Computed properties of NbMoO4 (P21/c)

This crystal was built from TaIrO4 (P21/c; itself made from IrO2 by substitution) by replacing Ir by Mo, then replacing Ta by Nb.

How was it computed?
We optimised the atoms and lattice with plane-wave PBE in VASP, keeping the symmetry. For comparison we relaxed it with the machine-learned potential PET-OMat-S.

Computing times, on virtual CPUs of a shared server
Method | k-points | One run
PBE (VASP) | 7×7×7 | 2.5 min on 12 CPUs
PET-OMat-S | n/a | under 1 s on 1 CPU
One run is the wall time to compute the 12-atom cell from scratch, at fixed geometry with those k-points, plus any analysis of its bands, orbitals and charges, which differs between methods.

A machine-learned potential finds that this structure, once disturbed, distorts and gains at least 29 meV per atom. The density of states is a broadened average over interpolated bands, and can be 20% or more from the value at the Fermi level itself. PBE often misses the gap of magnetic compounds like this one. The spins were started parallel, and another order may lie lower.

What does the calculation predict?
Formation energy (eV/atom): PBE gives −2.039
Spin moment per atom (μB): PBE gives 0.49
Volume per atom (Å³): PBE gives 10.86, PET-OMat-S gives 11.43
Bulk modulus (GPa): PET-OMat-S gives 216
Density of states within 0.4 eV of E_F (states/eV per atom): PBE gives 0.42

It has no band gap in PBE, and the states at the Fermi level are mainly Nb d and Mo d. Local-orbital PBE in the program CP2K has no result, as it didn't converge within the allowed steps.

What is known of its stability?
At 0 K, PET-OMat-S finds it unstable, with imaginary vibration at the zone centre (down to 173i cm⁻¹).

Where are the atoms?
{"space_group": "P21/c (No. 14)", "abc_angstrom": [5.085, 5.063, 5.063], "angles": [90, 90.86, 90], "sites": [["O", "4e", 0.1543, 0.3428, 0.1609], ["O", "4e", 0.3358, 0.8426, 0.1522], ["Nb", "2a", 0, 0, 0], ["Mo", "2d", 0.5, 0, 0.5]]}